Relaxed structures: PtF4

A uniaxial stress strained PtF4 along [110]. Positive strain is tensile. The atoms and the rest of the lattice relaxed, so that the only stress is the imposed one.

PtF4 (I41md), relaxed in PBEsol (GPAW) (doubtful: the cell's symmetry or starting geometry may have kept it from a lower structure):
{"group": "I4_1md", "cell": {"a": 6.656, "c": 5.848}, "sites": [["F", "8b", 0, 0.2948, 0.4842], ["F", "8b", 0, 0.2955, 0.0067], ["Pt", "4a", 0, 0, 0.0161]]}

PtF4 (I41md), relaxed in BLYP (SIESTA) (doubtful: the cell's symmetry or starting geometry may have kept it from a lower structure):
{"group": "I4_1md", "cell": {"a": 6.829, "c": 6.045}, "sites": [["F", "8b", 0, 0.2948, 0.4831], ["F", "8b", 0, 0.2958, 0.0072], ["Pt", "4a", 0, 0, 0.0173]]}

PtF4 (I41md), -0.75% uniaxial strain along [110], relaxed in PBEsol (GPAW):
{"group": "Fdd2", "cell": {"a": 9.342, "b": 9.464, "c": 5.823}, "sites": [["F", "16b", 0.1138, 0.091, 0.7656], ["F", "16b", 0.1144, 0.0909, 0.2433], ["Pt", "8a", 0, 0, 0.9843]]}

PtF4 (I41md), -0.75% uniaxial strain along [110], relaxed in BLYP (SIESTA):
{"group": "Fdd2", "cell": {"a": 9.586, "b": 9.726, "c": 6.005}, "sites": [["F", "16b", 0.113, 0.0918, 0.7663], ["F", "16b", 0.1136, 0.0915, 0.2432], ["Pt", "8a", 0, 0, 0.9831]]}

PtF4 (I41md), +0.75% uniaxial strain along [110], relaxed in BLYP (SIESTA):
{"group": "Fdd2", "cell": {"a": 9.559, "b": 9.731, "c": 6.033}, "sites": [["F", "16b", 0.1122, 0.4072, 0.9832], ["F", "16b", 0.1122, 0.4075, 0.5072], ["Pt", "8a", 0, 0, 0.267]]}

PtF4 (I41md), +1.5% uniaxial strain along [110], relaxed in PBEsol (GPAW):
{"group": "Fdd2", "cell": {"a": 9.267, "b": 9.554, "c": 5.805}, "sites": [["F", "16b", 0.1152, 0.4103, 0.9848], ["F", "16b", 0.1154, 0.4094, 0.5064], ["Pt", "8a", 0, 0, 0.2656]]}

PtF4 (I41md), +1.5% uniaxial strain along [110], relaxed in BLYP (SIESTA):
{"group": "Fdd2", "cell": {"a": 9.523, "b": 9.803, "c": 5.994}, "sites": [["F", "16b", 0.1142, 0.4095, 0.984], ["F", "16b", 0.1144, 0.4088, 0.5066], ["Pt", "8a", 0, 0, 0.2668]]}

PtF4 (I41md), +1.5% uniaxial strain along [110], other dimensions held, relaxed in BLYP (SIESTA):
{"group": "Fdd2", "cell": {"a": 9.658, "b": 9.803, "c": 6.046}, "sites": [["F", "16b", 0.1072, 0.4027, 0.982], ["F", "16b", 0.1075, 0.4018, 0.5083], ["Pt", "8a", 0, 0, 0.2674]]}
